Relaxed structures: InGaN2

Films of InGaN2 with (010) faces were cut to different thicknesses. Each has the bulk's composition, and bare surfaces. Indices refer to the conventional cell of the ordered crystal (Cm). The in-plane lattice was held at the bulk's, and all atoms relaxed.

InGaN2 (Cm), relaxed in PBE (VASP):
{"group": "Cm", "cell": {"a": 12.489, "b": 3.39, "c": 5.911, "beta": 117.84}, "sites": [["Ga", "2a", 0.0034, 0.5, 0.8394], ["Ga", "2a", 0.2453, 0, 0.9073], ["In", "2a", 0.254, 0.5, 0.4232], ["In", "2a", 0.4947, 0.5, 0.3251], ["N", "2a", 0.1869, 0.5, 0.0061], ["N", "2a", 0.1885, 0, 0.5398], ["N", "2a", 0.4271, 0, 0.0709], ["N", "2a", 0.4501, 0.5, 0.6383]]}

The (010) surface of InGaN2 (Cm), 5.1 Å film, relaxed in PBE (VASP):
24
Lattice="11.0437 0 0 -0.0422 5.9109 0 0 0 16.3898" pbc="T T F"
N 7.635 1.036 6.364
N 4.858 4.743 6.471
N 10.191 5.029 6.465
In 5.585 0.826 6.575
N 1.949 0.994 6.562
In 2.799 4.995 6.574
Ga 8.353 5.266 6.735
Ga 0.1 0.744 6.754
Ga 2.662 1.922 8.195
N 10.371 1.851 8.195
N 4.693 2.057 8.195
In 8.211 2.087 8.195
N 2.034 3.761 8.195
Ga 5.426 3.938 8.195
In 10.942 3.905 8.195
N 7.497 4.145 8.195
Ga 0.1 0.744 9.636
Ga 8.353 5.266 9.654
In 5.585 0.826 9.814
N 1.949 0.994 9.828
In 2.799 4.995 9.816
N 4.858 4.743 9.919
N 10.191 5.029 9.925
N 7.635 1.036 10.026

The (010) surface of InGaN2 (Cm), 6.8 Å film, relaxed in PBE (VASP):
32
Lattice="11.0437 0 0 -0.0422 5.9109 0 0 0 18.0847" pbc="T T F"
N 7.666 0.959 6.313
N 4.855 4.771 6.392
In 5.607 0.835 6.528
In 2.813 5.042 6.631
N 10.205 5.049 6.56
N 1.925 1.011 6.666
Ga 8.355 5.206 6.795
Ga 0.1 0.749 6.938
Ga 5.464 3.926 8.038
In 8.24 2.018 8.084
N 4.71 2.07 8.07
N 7.508 4.066 8.147
Ga 2.693 1.998 8.155
N 2.051 3.829 8.214
In 10.959 3.907 8.2
N 10.384 1.85 8.329
N 4.841 4.806 9.755
N 7.594 0.874 9.871
In 5.458 0.952 9.884
N 2.007 1.111 9.937
Ga 8.194 4.954 9.93
Ga 11.007 0.97 10.047
In 2.697 4.973 10.001
N 10.211 5.026 10.015
Ga 5.601 3.704 11.146
Ga 2.854 2.25 11.29
N 7.426 3.967 11.418
N 4.705 2.094 11.525
In 8.356 2.087 11.454
In 0.064 3.791 11.557
N 10.397 1.816 11.693
N 2.123 3.915 11.771

The (010) surface of InGaN2 (Cm), 8.5 Å film, relaxed in PBE (VASP):
40
Lattice="11.0437 0 0 -0.0422 5.9109 0 0 0 19.7796" pbc="T T F"
N 7.665 0.995 6.331
N 4.892 4.777 6.491
N 10.186 5.041 6.474
In 5.617 0.852 6.581
N 1.941 0.979 6.629
In 2.839 5.016 6.593
Ga 0.103 0.731 6.845
Ga 8.352 5.235 6.796
In 8.246 2.043 8.117
N 4.702 2.086 8.125
N 2.045 3.779 8.146
In 10.954 3.912 8.131
N 10.399 1.85 8.242
Ga 2.682 1.946 8.171
Ga 5.474 3.943 8.162
N 7.517 4.1 8.202
Ga -0.001 0.953 9.89
In 5.43 0.992 9.89
N 7.584 0.958 9.89
N 2.048 1.052 9.89
N 4.889 4.776 9.89
In 2.716 4.874 9.89
Ga 8.2 5.02 9.89
N 10.215 5.024 9.89
N 10.399 1.85 11.537
Ga 2.682 1.946 11.609
N 2.045 3.779 11.633
Ga 5.474 3.943 11.617
In 10.954 3.912 11.649
N 7.517 4.1 11.578
In 8.246 2.043 11.663
N 4.702 2.086 11.655
Ga 0.103 0.731 12.935
Ga 8.352 5.235 12.984
In 5.617 0.852 13.198
N 1.941 0.979 13.15
In 2.839 5.016 13.187
N 4.892 4.777 13.288
N 10.186 5.041 13.306
N 7.665 0.995 13.449
